Relaxed structures: C5H12N2S

Hydrostatic pressure was applied to C5H12N2S. The atoms and the lattice relaxed at each pressure.

C5H12N2S (P21/c), relaxed in r2SCAN+D3(BJ) (our DFT code) (doubtful: two programs disagree under rVV10):
{"group": "P2_1/c", "cell": {"a": 8.873, "b": 9.731, "c": 8.143, "beta": 94.96}, "sites": [["C", "4e", 0.0001, 0.1935, 0.3537], ["C", "4e", 0.1503, 0.638, 0.1009], ["C", "4e", 0.1954, 0.1221, 0.1704], ["C", "4e", 0.4479, 0.2349, 0.214], ["C", "4e", 0.4721, 0.1217, 0.6482], ["H", "4e", 0.0109, 0.698, 0.6821], ["H", "4e", 0.0208, 0.5577, 0.3521], ["H", "4e", 0.0834, 0.1898, 0.4609], ["H", "4e", 0.1403, 0.5322, 0.057], ["H", "4e", 0.1916, 0.7021, 0.0047], ["H", "4e", 0.2344, 0.6404, 0.2067], ["H", "4e", 0.2522, 0.2205, 0.8305], ["H", "4e", 0.403, 0.1049, 0.5327], ["H", "4e", 0.4093, 0.6071, 0.873], ["H", "4e", 0.4432, 0.0446, 0.7371], ["H", "4e", 0.4772, 0.1562, 0.127], ["H", "4e", 0.4806, 0.7203, 0.1712], ["N", "4e", 0.0563, 0.112, 0.2222], ["N", "4e", 0.2911, 0.2126, 0.2471], ["S", "4e", 0.2432, 0.0211, 0.0117]]}

C5H12N2S (P21/c), relaxed in rVV10 (our DFT code) (doubtful: two programs disagree under rVV10):
{"group": "P2_1/c", "cell": {"a": 8.887, "b": 9.68, "c": 8.14, "beta": 94.17}, "sites": [["C", "4e", 0.0024, 0.6915, 0.1419], ["C", "4e", 0.1537, 0.6355, 0.0949], ["C", "4e", 0.1953, 0.1194, 0.1717], ["C", "4e", 0.4498, 0.2314, 0.214], ["C", "4e", 0.4754, 0.1232, 0.6492], ["H", "4e", 0.0142, 0.6988, 0.6774], ["H", "4e", 0.0229, 0.5562, 0.3514], ["H", "4e", 0.0806, 0.1875, 0.4653], ["H", "4e", 0.1436, 0.5287, 0.05], ["H", "4e", 0.196, 0.7007, 0.9981], ["H", "4e", 0.2378, 0.6375, 0.2006], ["H", "4e", 0.2531, 0.2212, 0.8332], ["H", "4e", 0.4051, 0.6091, 0.8728], ["H", "4e", 0.4068, 0.1045, 0.5337], ["H", "4e", 0.4465, 0.0458, 0.7401], ["H", "4e", 0.4787, 0.1523, 0.1252], ["H", "4e", 0.4793, 0.7152, 0.1712], ["N", "4e", 0.0549, 0.1094, 0.2246], ["N", "4e", 0.292, 0.2097, 0.2496], ["S", "4e", 0.2441, 0.018, 0.0093]]}

C5H12N2S (P21/c), relaxed in LDA (VASP):
{"group": "P2_1/c", "cell": {"a": 8.626, "b": 9.433, "c": 7.806, "beta": 95.15}, "sites": [["C", "4e", 0.0002, 0.6926, 0.1375], ["C", "4e", 0.1532, 0.6369, 0.088], ["C", "4e", 0.1961, 0.1203, 0.1716], ["C", "4e", 0.4543, 0.2335, 0.2164], ["C", "4e", 0.4797, 0.1204, 0.6469], ["H", "4e", 0.0116, 0.6931, 0.6722], ["H", "4e", 0.0295, 0.5551, 0.3555], ["H", "4e", 0.0887, 0.1882, 0.4745], ["H", "4e", 0.1428, 0.527, 0.0391], ["H", "4e", 0.1964, 0.7054, 0.9881], ["H", "4e", 0.2419, 0.6376, 0.1993], ["H", "4e", 0.2556, 0.2142, 0.8387], ["H", "4e", 0.3967, 0.6049, 0.8747], ["H", "4e", 0.408, 0.103, 0.5244], ["H", "4e", 0.4496, 0.0391, 0.74], ["H", "4e", 0.4699, 0.7176, 0.1628], ["H", "4e", 0.4829, 0.15, 0.1245], ["N", "4e", 0.0534, 0.1107, 0.224], ["N", "4e", 0.2952, 0.2122, 0.2524], ["S", "4e", 0.2455, 0.0176, 0.005]]}

C5H12N2S (P21/c), relaxed in r2SCAN+D4 (our DFT code):
{"group": "P2_1/c", "cell": {"a": 8.896, "b": 9.778, "c": 8.198, "beta": 94.97}, "sites": [["C", "4e", 0.0005, 0.1935, 0.352], ["C", "4e", 0.1496, 0.6385, 0.1034], ["C", "4e", 0.1951, 0.1229, 0.1698], ["C", "4e", 0.4464, 0.2352, 0.2136], ["C", "4e", 0.4703, 0.1223, 0.6474], ["H", "4e", 0.0109, 0.6986, 0.6833], ["H", "4e", 0.0204, 0.5584, 0.3526], ["H", "4e", 0.0834, 0.1894, 0.4585], ["H", "4e", 0.1395, 0.5332, 0.0599], ["H", "4e", 0.1908, 0.7021, 0.0078], ["H", "4e", 0.2335, 0.641, 0.2086], ["H", "4e", 0.2515, 0.2208, 0.8296], ["H", "4e", 0.4016, 0.1059, 0.5324], ["H", "4e", 0.4113, 0.6079, 0.8734], ["H", "4e", 0.4414, 0.0453, 0.7354], ["H", "4e", 0.4756, 0.1567, 0.1275], ["H", "4e", 0.4829, 0.721, 0.1719], ["N", "4e", 0.0564, 0.1126, 0.2212], ["N", "4e", 0.2902, 0.213, 0.2465], ["S", "4e", 0.2432, 0.0226, 0.0116]]}

C5H12N2S (P21/c), relaxed in HSE06+D3(BJ) (our DFT code):
{"group": "P2_1/c", "cell": {"a": 8.898, "b": 9.766, "c": 8.262, "beta": 94.73}, "sites": [["C", "4e", 0.0012, 0.6927, 0.1515], ["C", "4e", 0.1508, 0.638, 0.1063], ["C", "4e", 0.1926, 0.1237, 0.1676], ["C", "4e", 0.4437, 0.2329, 0.2115], ["C", "4e", 0.4698, 0.125, 0.6471], ["H", "4e", 0.0126, 0.6991, 0.685], ["H", "4e", 0.0215, 0.5587, 0.3551], ["H", "4e", 0.0813, 0.1883, 0.454], ["H", "4e", 0.1409, 0.5329, 0.0625], ["H", "4e", 0.1921, 0.7019, 0.0115], ["H", "4e", 0.2347, 0.6401, 0.21], ["H", "4e", 0.2497, 0.2224, 0.8275], ["H", "4e", 0.4021, 0.1074, 0.5331], ["H", "4e", 0.4117, 0.6114, 0.8733], ["H", "4e", 0.4412, 0.0479, 0.7345], ["H", "4e", 0.4724, 0.1544, 0.1257], ["H", "4e", 0.4856, 0.7175, 0.1756], ["N", "4e", 0.0543, 0.1135, 0.2179], ["N", "4e", 0.2881, 0.2119, 0.2443], ["S", "4e", 0.2407, 0.025, 0.0093]]}

C5H12N2S (P21/c), at 0.5 GPa, relaxed in r2SCAN+D3(BJ) (our DFT code) (doubtful: two programs disagree under rVV10):
{"group": "P2_1/c", "cell": {"a": 8.785, "b": 9.635, "c": 7.94, "beta": 94.52}, "sites": [["C", "4e", 0.0002, 0.6932, 0.1373], ["C", "4e", 0.1522, 0.6387, 0.089], ["C", "4e", 0.1961, 0.1188, 0.1741], ["C", "4e", 0.4501, 0.2334, 0.2144], ["C", "4e", 0.4736, 0.1207, 0.6501], ["H", "4e", 0.0112, 0.6977, 0.6754], ["H", "4e", 0.0228, 0.5558, 0.348], ["H", "4e", 0.0836, 0.1898, 0.4721], ["H", "4e", 0.1424, 0.5324, 0.0423], ["H", "4e", 0.1937, 0.7046, 0.9911], ["H", "4e", 0.2369, 0.6405, 0.1969], ["H", "4e", 0.253, 0.2202, 0.8349], ["H", "4e", 0.4026, 0.1019, 0.5336], ["H", "4e", 0.4071, 0.6054, 0.8735], ["H", "4e", 0.4452, 0.0448, 0.7441], ["H", "4e", 0.4771, 0.7166, 0.1694], ["H", "4e", 0.4785, 0.1555, 0.1226], ["N", "4e", 0.0557, 0.1092, 0.2286], ["N", "4e", 0.2925, 0.2106, 0.2512], ["S", "4e", 0.2445, 0.0159, 0.0119]]}

C5H12N2S (P21/c), at 0.5 GPa, relaxed in rVV10 (our DFT code) (doubtful: two programs disagree under rVV10):
{"group": "P2_1/c", "cell": {"a": 8.823, "b": 9.614, "c": 7.952, "beta": 94.01}, "sites": [["C", "4e", 0.0025, 0.6916, 0.1345], ["C", "4e", 0.1552, 0.6367, 0.0855], ["C", "4e", 0.196, 0.1168, 0.175], ["C", "4e", 0.4518, 0.2312, 0.214], ["C", "4e", 0.4762, 0.1214, 0.6508], ["H", "4e", 0.0136, 0.6982, 0.6727], ["H", "4e", 0.024, 0.5542, 0.3474], ["H", "4e", 0.0809, 0.1881, 0.4752], ["H", "4e", 0.146, 0.5295, 0.0382], ["H", "4e", 0.1972, 0.7035, 0.9871], ["H", "4e", 0.2396, 0.6385, 0.1936], ["H", "4e", 0.254, 0.2205, 0.8366], ["H", "4e", 0.4039, 0.6063, 0.873], ["H", "4e", 0.4059, 0.1013, 0.5341], ["H", "4e", 0.4476, 0.0454, 0.7462], ["H", "4e", 0.4754, 0.7132, 0.1701], ["H", "4e", 0.4799, 0.153, 0.1207], ["N", "4e", 0.055, 0.1069, 0.2304], ["N", "4e", 0.2934, 0.2086, 0.2526], ["S", "4e", 0.2447, 0.0136, 0.0096]]}

C5H12N2S (P21/c), at 0.5 GPa, relaxed in r2SCAN+D4 (our DFT code):
{"group": "P2_1/c", "cell": {"a": 8.807, "b": 9.676, "c": 7.977, "beta": 94.58}, "sites": [["C", "4e", 0, 0.1931, 0.3611], ["C", "4e", 0.1516, 0.6387, 0.0909], ["C", "4e", 0.1959, 0.1195, 0.1736], ["C", "4e", 0.4492, 0.2339, 0.2142], ["C", "4e", 0.4726, 0.1211, 0.6496], ["H", "4e", 0.0112, 0.6981, 0.6766], ["H", "4e", 0.0222, 0.5559, 0.3481], ["H", "4e", 0.0837, 0.1898, 0.47], ["H", "4e", 0.1417, 0.5329, 0.0446], ["H", "4e", 0.193, 0.7042, 0.9934], ["H", "4e", 0.2361, 0.6406, 0.1984], ["H", "4e", 0.2527, 0.2203, 0.8341], ["H", "4e", 0.4019, 0.1025, 0.5335], ["H", "4e", 0.4084, 0.6059, 0.8738], ["H", "4e", 0.4443, 0.0452, 0.7429], ["H", "4e", 0.4776, 0.156, 0.1231], ["H", "4e", 0.4784, 0.7174, 0.1699], ["N", "4e", 0.056, 0.1095, 0.2278], ["N", "4e", 0.292, 0.2111, 0.2504], ["S", "4e", 0.2445, 0.017, 0.0121]]}

C5H12N2S (P21/c), at 1 GPa, relaxed in r2SCAN+D3(BJ) (our DFT code) (doubtful: two programs disagree under rVV10):
{"group": "P2_1/c", "cell": {"a": 8.738, "b": 9.558, "c": 7.797, "beta": 94.34}, "sites": [["C", "4e", 0.0009, 0.6932, 0.1316], ["C", "4e", 0.1542, 0.639, 0.0826], ["C", "4e", 0.1961, 0.1169, 0.1766], ["C", "4e", 0.4512, 0.2327, 0.2149], ["C", "4e", 0.475, 0.1196, 0.6526], ["H", "4e", 0.0114, 0.6969, 0.6709], ["H", "4e", 0.0241, 0.5544, 0.3456], ["H", "4e", 0.0829, 0.1897, 0.4798], ["H", "4e", 0.1452, 0.5317, 0.0357], ["H", "4e", 0.1958, 0.7052, 0.9827], ["H", "4e", 0.2389, 0.6415, 0.1924], ["H", "4e", 0.2533, 0.2196, 0.838], ["H", "4e", 0.4037, 0.0988, 0.5348], ["H", "4e", 0.4051, 0.604, 0.8714], ["H", "4e", 0.4467, 0.0446, 0.75], ["H", "4e", 0.4751, 0.7137, 0.168], ["H", "4e", 0.4787, 0.1554, 0.1193], ["N", "4e", 0.0551, 0.1077, 0.2325], ["N", "4e", 0.293, 0.2099, 0.2535], ["S", "4e", 0.2446, 0.0124, 0.0119]]}

C5H12N2S (P21/c), at 1 GPa, relaxed in rVV10 (our DFT code) (doubtful: two programs disagree under rVV10):
{"group": "P2_1/c", "cell": {"a": 8.786, "b": 9.564, "c": 7.811, "beta": 93.98}, "sites": [["C", "4e", 0.0035, 0.6917, 0.1296], ["C", "4e", 0.1572, 0.6373, 0.0804], ["C", "4e", 0.1956, 0.1153, 0.1771], ["C", "4e", 0.452, 0.2308, 0.2144], ["C", "4e", 0.4777, 0.1203, 0.6542], ["H", "4e", 0.0141, 0.6978, 0.6694], ["H", "4e", 0.0252, 0.5521, 0.3447], ["H", "4e", 0.0796, 0.1886, 0.4826], ["H", "4e", 0.1487, 0.5294, 0.0329], ["H", "4e", 0.1996, 0.7042, 0.9802], ["H", "4e", 0.2416, 0.6399, 0.1908], ["H", "4e", 0.2537, 0.2195, 0.8391], ["H", "4e", 0.4017, 0.6053, 0.8692], ["H", "4e", 0.4075, 0.0975, 0.536], ["H", "4e", 0.4494, 0.0455, 0.7534], ["H", "4e", 0.4744, 0.7096, 0.1689], ["H", "4e", 0.4789, 0.1536, 0.1171], ["N", "4e", 0.0542, 0.1055, 0.234], ["N", "4e", 0.2931, 0.2086, 0.2542], ["S", "4e", 0.2444, 0.0105, 0.01]]}

C5H12N2S (P21/c), at 1 GPa, relaxed in r2SCAN+D4 (our DFT code):
{"group": "P2_1/c", "cell": {"a": 8.751, "b": 9.597, "c": 7.83, "beta": 94.39}, "sites": [["C", "4e", 0.0007, 0.6929, 0.1329], ["C", "4e", 0.1536, 0.6389, 0.084], ["C", "4e", 0.196, 0.1175, 0.176], ["C", "4e", 0.4506, 0.2331, 0.2147], ["C", "4e", 0.4741, 0.1199, 0.6518], ["H", "4e", 0.0112, 0.6975, 0.6719], ["H", "4e", 0.0238, 0.5546, 0.3459], ["H", "4e", 0.0831, 0.1894, 0.4781], ["H", "4e", 0.1445, 0.5321, 0.0372], ["H", "4e", 0.195, 0.7049, 0.9843], ["H", "4e", 0.2383, 0.6416, 0.1933], ["H", "4e", 0.253, 0.2196, 0.8371], ["H", "4e", 0.4028, 0.0997, 0.5344], ["H", "4e", 0.4062, 0.6043, 0.8723], ["H", "4e", 0.4459, 0.0449, 0.7486], ["H", "4e", 0.4759, 0.7147, 0.1685], ["H", "4e", 0.4783, 0.1558, 0.1199], ["N", "4e", 0.0552, 0.1079, 0.2316], ["N", "4e", 0.2926, 0.2103, 0.2528], ["S", "4e", 0.2447, 0.0133, 0.0121]]}

C5H12N2S (P21/c), at 1 GPa, relaxed in HSE06+D3(BJ) (our DFT code):
{"group": "P2_1/c", "cell": {"a": 8.736, "b": 9.581, "c": 7.873, "beta": 94.24}, "sites": [["C", "4e", 0.0018, 0.6923, 0.1356], ["C", "4e", 0.1545, 0.6386, 0.0867], ["C", "4e", 0.1948, 0.1181, 0.1747], ["C", "4e", 0.4494, 0.2316, 0.2131], ["C", "4e", 0.4747, 0.1215, 0.652], ["H", "4e", 0.0125, 0.6979, 0.6734], ["H", "4e", 0.024, 0.5543, 0.3469], ["H", "4e", 0.0818, 0.1887, 0.4747], ["H", "4e", 0.1457, 0.5318, 0.0396], ["H", "4e", 0.196, 0.705, 0.9878], ["H", "4e", 0.2394, 0.6409, 0.1951], ["H", "4e", 0.2521, 0.2204, 0.8354], ["H", "4e", 0.4042, 0.1001, 0.5352], ["H", "4e", 0.4052, 0.6066, 0.8715], ["H", "4e", 0.4468, 0.0466, 0.7487], ["H", "4e", 0.4767, 0.1544, 0.1186], ["H", "4e", 0.4771, 0.712, 0.1713], ["N", "4e", 0.0544, 0.1085, 0.2297], ["N", "4e", 0.2916, 0.2098, 0.2511], ["S", "4e", 0.2433, 0.015, 0.0106]]}

C5H12N2S (P21/c), at 2 GPa, relaxed in r2SCAN+D3(BJ) (our DFT code) (doubtful: two programs disagree under rVV10):
{"group": "P2_1/c", "cell": {"a": 8.658, "b": 9.447, "c": 7.589, "beta": 94.22}, "sites": [["C", "4e", 0.002, 0.6929, 0.1236], ["C", "4e", 0.1574, 0.6397, 0.0742], ["C", "4e", 0.1961, 0.1147, 0.1796], ["C", "4e", 0.4529, 0.2327, 0.2164], ["C", "4e", 0.4758, 0.1174, 0.6541], ["H", "4e", 0.0112, 0.6958, 0.6642], ["H", "4e", 0.0264, 0.5521, 0.3426], ["H", "4e", 0.082, 0.1884, 0.4911], ["H", "4e", 0.15, 0.5306, 0.0284], ["H", "4e", 0.1982, 0.7058, 0.97], ["H", "4e", 0.2425, 0.645, 0.1869], ["H", "4e", 0.2531, 0.218, 0.8423], ["H", "4e", 0.4026, 0.0959, 0.5346], ["H", "4e", 0.4037, 0.6009, 0.872], ["H", "4e", 0.4479, 0.0429, 0.7559], ["H", "4e", 0.4719, 0.7126, 0.1645], ["H", "4e", 0.4802, 0.1554, 0.1168], ["N", "4e", 0.0541, 0.1055, 0.2375], ["N", "4e", 0.2937, 0.2093, 0.2574], ["S", "4e", 0.2455, 0.0075, 0.0121]]}

C5H12N2S (P21/c), at 2 GPa, relaxed in rVV10 (VASP) (doubtful: two programs disagree under rVV10):
{"group": "P2_1/c", "cell": {"a": 8.697, "b": 9.436, "c": 7.58, "beta": 93.89}, "sites": [["C", "4e", 0.0042, 0.6917, 0.121], ["C", "4e", 0.1605, 0.6383, 0.0714], ["C", "4e", 0.1963, 0.1125, 0.1808], ["C", "4e", 0.4541, 0.2313, 0.2167], ["C", "4e", 0.4776, 0.1174, 0.6553], ["H", "4e", 0.0135, 0.6963, 0.6624], ["H", "4e", 0.0271, 0.55, 0.3415], ["H", "4e", 0.079, 0.1876, 0.4949], ["H", "4e", 0.1539, 0.5284, 0.0249], ["H", "4e", 0.2019, 0.7052, 0.9665], ["H", "4e", 0.2453, 0.6438, 0.1849], ["H", "4e", 0.2536, 0.2179, 0.844], ["H", "4e", 0.4014, 0.6009, 0.8709], ["H", "4e", 0.4048, 0.0947, 0.5353], ["H", "4e", 0.4495, 0.0427, 0.7585], ["H", "4e", 0.4707, 0.7102, 0.164], ["H", "4e", 0.4815, 0.1539, 0.1156], ["N", "4e", 0.0535, 0.1033, 0.2394], ["N", "4e", 0.2941, 0.2079, 0.259], ["S", "4e", 0.2462, 0.005, 0.011]]}

C5H12N2S (P21/c), at 2 GPa, relaxed in LDA (VASP):
{"group": "P2_1/c", "cell": {"a": 8.513, "b": 9.247, "c": 7.359, "beta": 94.39}, "sites": [["C", "4e", 0.0015, 0.6931, 0.1183], ["C", "4e", 0.1581, 0.64, 0.0656], ["C", "4e", 0.1965, 0.114, 0.1799], ["C", "4e", 0.4568, 0.2311, 0.218], ["C", "4e", 0.4809, 0.117, 0.6542], ["H", "4e", 0.0105, 0.6907, 0.6577], ["H", "4e", 0.033, 0.5513, 0.3469], ["H", "4e", 0.087, 0.1876, 0.5005], ["H", "4e", 0.1512, 0.5274, 0.0159], ["H", "4e", 0.1999, 0.7099, 0.9579], ["H", "4e", 0.2471, 0.6445, 0.1827], ["H", "4e", 0.2556, 0.2124, 0.8481], ["H", "4e", 0.3951, 0.5994, 0.873], ["H", "4e", 0.405, 0.0941, 0.5295], ["H", "4e", 0.4525, 0.0395, 0.7605], ["H", "4e", 0.4644, 0.7091, 0.1584], ["H", "4e", 0.4833, 0.1503, 0.1134], ["N", "4e", 0.0522, 0.106, 0.2373], ["N", "4e", 0.2966, 0.2089, 0.2612], ["S", "4e", 0.2466, 0.0062, 0.006]]}

C5H12N2S (P21/c), at 2 GPa, relaxed in r2SCAN+D4 (our DFT code):
{"group": "P2_1/c", "cell": {"a": 8.675, "b": 9.471, "c": 7.617, "beta": 94.22}, "sites": [["C", "4e", 0.0018, 0.6929, 0.1243], ["C", "4e", 0.1569, 0.6397, 0.075], ["C", "4e", 0.1959, 0.115, 0.1794], ["C", "4e", 0.4523, 0.2327, 0.2161], ["C", "4e", 0.4751, 0.1178, 0.6539], ["H", "4e", 0.0109, 0.6961, 0.6646], ["H", "4e", 0.026, 0.5525, 0.3426], ["H", "4e", 0.0821, 0.1882, 0.4898], ["H", "4e", 0.1497, 0.5308, 0.0295], ["H", "4e", 0.1976, 0.7056, 0.971], ["H", "4e", 0.2421, 0.6452, 0.1872], ["H", "4e", 0.2528, 0.2182, 0.8416], ["H", "4e", 0.402, 0.0963, 0.5348], ["H", "4e", 0.4047, 0.6013, 0.8724], ["H", "4e", 0.4474, 0.0432, 0.7551], ["H", "4e", 0.4728, 0.7129, 0.1651], ["H", "4e", 0.4796, 0.1555, 0.117], ["N", "4e", 0.0542, 0.1059, 0.237], ["N", "4e", 0.2933, 0.2094, 0.2568], ["S", "4e", 0.2451, 0.0082, 0.0124]]}

C5H12N2S (P21/c), at 2 GPa, relaxed in HSE06+D3(BJ) (our DFT code):
{"group": "P2_1/c", "cell": {"a": 8.649, "b": 9.442, "c": 7.657, "beta": 94.09}, "sites": [["C", "4e", 0.0022, 0.6922, 0.1272], ["C", "4e", 0.1573, 0.6392, 0.0777], ["C", "4e", 0.1956, 0.1154, 0.1784], ["C", "4e", 0.4519, 0.2313, 0.2151], ["C", "4e", 0.4764, 0.1193, 0.654], ["H", "4e", 0.0116, 0.6963, 0.6661], ["H", "4e", 0.0259, 0.5521, 0.3438], ["H", "4e", 0.0817, 0.1876, 0.4862], ["H", "4e", 0.1501, 0.5302, 0.0316], ["H", "4e", 0.1982, 0.7056, 0.9747], ["H", "4e", 0.2426, 0.644, 0.1889], ["H", "4e", 0.2529, 0.2188, 0.8404], ["H", "4e", 0.4028, 0.6035, 0.8715], ["H", "4e", 0.404, 0.0969, 0.5355], ["H", "4e", 0.4487, 0.0445, 0.7548], ["H", "4e", 0.4731, 0.7107, 0.1672], ["H", "4e", 0.479, 0.1539, 0.1164], ["N", "4e", 0.0539, 0.1063, 0.2349], ["N", "4e", 0.2931, 0.209, 0.2555], ["S", "4e", 0.2448, 0.0097, 0.0108]]}
